Relaxed structures: Sr2SbBr

In Sr2SbBr, a fraction x of the Sb atoms was replaced by P. Every composition used one cell of 8 atoms with 2 of these sites, and the atoms and the lattice relaxed.

Sr2SbBr (I41/amd), relaxed in LDA (our DFT code):
{"group": "I4_1/amd", "origin": 2, "cell": {"a": 6.387, "c": 13.019}, "sites": [["Br", "4a", 0, 0.25, 0.875], ["Sb", "4b", 0, 0.25, 0.375], ["Sr", "8e", 0, 0.25, 0.132]]}

Sr2SbBr (I41/amd), relaxed in MS-B86bl (VASP):
{"group": "I4_1/amd", "origin": 2, "cell": {"a": 6.619, "c": 14.051}, "sites": [["Br", "4a", 0, 0.25, 0.875], ["Sb", "4b", 0, 0.25, 0.375], ["Sr", "8e", 0, 0.25, 0.142]]}

Sr2SbBr (I41/amd), relaxed in optB88-vdW (CP2K):
{"group": "I4_1/amd", "origin": 2, "cell": {"a": 6.577, "c": 13.528}, "sites": [["Br", "4a", 0, 0.25, 0.875], ["Sb", "4b", 0, 0.25, 0.375], ["Sr", "8e", 0, 0.25, 0.1357]]}

Sr4SbPBr2 (I-4m2), relaxed in PBEsol (VASP):
{"group": "I-4m2", "cell": {"a": 6.312, "c": 13.181}, "sites": [["Br", "2a", 0, 0, 0], ["Br", "2c", 0, 0.5, 0.25], ["P", "2d", 0, 0.5, 0.75], ["Sb", "2b", 0, 0, 0.5], ["Sr", "4e", 0, 0, 0.257], ["Sr", "4f", 0, 0.5, 0.5273]]}

Sr4SbPBr2 (I-4m2), relaxed in LDA (our DFT code):
{"group": "I-4m2", "cell": {"a": 6.227, "c": 12.883}, "sites": [["Br", "2a", 0, 0, 0], ["Br", "2c", 0, 0.5, 0.25], ["P", "2d", 0, 0.5, 0.75], ["Sb", "2b", 0, 0, 0.5], ["Sr", "4e", 0, 0, 0.2551], ["Sr", "4f", 0, 0.5, 0.5243]]}

Sr4SbPBr2 (I-4m2), relaxed in MS-B86bl (VASP):
{"group": "I-4m2", "cell": {"a": 6.44, "c": 13.879}, "sites": [["Br", "2a", 0, 0, 0], ["Br", "2c", 0, 0.5, 0.25], ["P", "2d", 0, 0.5, 0.75], ["Sb", "2b", 0, 0, 0.5], ["Sr", "4e", 0, 0, 0.2636], ["Sr", "4f", 0, 0.5, 0.5349]]}

Sr4SbPBr2 (I-4m2), relaxed in optB88-vdW (CP2K):
{"group": "I-4m2", "cell": {"a": 6.406, "c": 13.339}, "sites": [["Br", "2a", 0, 0, 0], ["Br", "2c", 0, 0.5, 0.25], ["P", "2d", 0, 0.5, 0.75], ["Sb", "2b", 0, 0, 0.5], ["Sr", "4e", 0, 0, 0.2582], ["Sr", "4f", 0, 0.5, 0.5282]]}

Sr2PBr (I41/amd), relaxed in PBEsol (VASP):
{"group": "I4_1/amd", "origin": 2, "cell": {"a": 6.15, "c": 12.807}, "sites": [["Br", "4a", 0, 0.25, 0.875], ["P", "4b", 0, 0.25, 0.375], ["Sr", "8e", 0, 0.25, 0.1455]]}

Sr2PBr (I41/amd), relaxed in r2SCAN (our DFT code):
{"group": "I4_1/amd", "origin": 2, "cell": {"a": 6.22, "c": 13.031}, "sites": [["Br", "4a", 0, 0.25, 0.875], ["P", "4b", 0, 0.25, 0.375], ["Sr", "8e", 0, 0.25, 0.1475]]}

Sr2PBr (I41/amd), relaxed in LDA (our DFT code):
{"group": "I4_1/amd", "origin": 2, "cell": {"a": 6.07, "c": 12.545}, "sites": [["Br", "4a", 0, 0.25, 0.875], ["P", "4b", 0, 0.25, 0.375], ["Sr", "8e", 0, 0.25, 0.1433]]}

Sr2PBr (I41/amd), relaxed in MS-B86bl (VASP):
{"group": "I4_1/amd", "origin": 2, "cell": {"a": 6.281, "c": 13.388}, "sites": [["Br", "4a", 0, 0.25, 0.875], ["P", "4b", 0, 0.25, 0.375], ["Sr", "8e", 0, 0.25, 0.1515]]}

Sr2PBr (I41/amd), relaxed in optB88-vdW (CP2K):
{"group": "I4_1/amd", "origin": 2, "cell": {"a": 6.24, "c": 12.943}, "sites": [["Br", "4a", 0, 0.25, 0.875], ["P", "4b", 0, 0.25, 0.375], ["Sr", "8e", 0, 0.25, 0.1466]]}
